KNaBr2F8 (I422)

The starting structure is that of KBrF4 (I4/mcm), with half of the K replaced by Na in one ordered arrangement.

Method
The geometry is from PBE (GPAW, 600 eV cutoff) under symmetry constraints. Single-point runs followed with the hybrid HSE06@PBE (GPAW). Values from the machine-learned potential PET-MAD-S 1.6 follow a separate relaxation.

Computing times, on virtual CPUs of a shared server
Method | k-points | One run
PBE (GPAW) | 6×6×6 | 3.8 min on 2 CPUs
HSE06@PBE (GPAW) | 3×3×3 | 2 min on 4 CPUs
PET-MAD-S 1.6 | n/a | under 1 s on 1 CPU
One run is the wall time to compute the 12-atom cell from scratch, at fixed geometry with those k-points, plus any analysis of its bands, orbitals and charges, which differs between methods.

The HSE06@PBE k-mesh misses a band edge, which was reached by a step of 0.11 eV along the PBE bands. The formation energy's elemental references include the Br2 molecule.

Structure
data_KNaBr2F8
_symmetry_space_group_name_H-M 'I422'
_symmetry_Int_Tables_number 97
_cell_length_a 6.138
_cell_length_b 6.138
_cell_length_c 10.935
_cell_angle_alpha 90
_cell_angle_beta 90
_cell_angle_gamma 90
loop_
_atom_site_label
_atom_site_fract_x
_atom_site_fract_y
_atom_site_fract_z
F1 0.334 0.1508 0.124
Na1 0 0 0
K1 0 0 0.5
Br1 0 0.5 0.25

K has 8 F at 2.73 Å; Na has 8 F at 2.63 Å; Br has 4 F at 1.95 Å.

Properties
Band gap (eV): PBE gives 3.01, HSE06@PBE gives 4.70
Formation energy (eV/atom): PBE gives −1.627, PET-MAD-S 1.6 gives −1.754
Volume per atom (Å³): PBE gives 17.16, PET-MAD-S 1.6 gives 15.81
Bulk modulus (GPa): PET-MAD-S 1.6 gives 28
Harmonic-mean electron mass (m_e): PBE gives 1.231

In PBE the gap is nearly direct; the valence edge is mainly Br p and F p; the conduction edge is mainly Br p and F p.

Stability
At 0 K, PET-MAD-S 1.6 finds no imaginary vibration at the zone centre.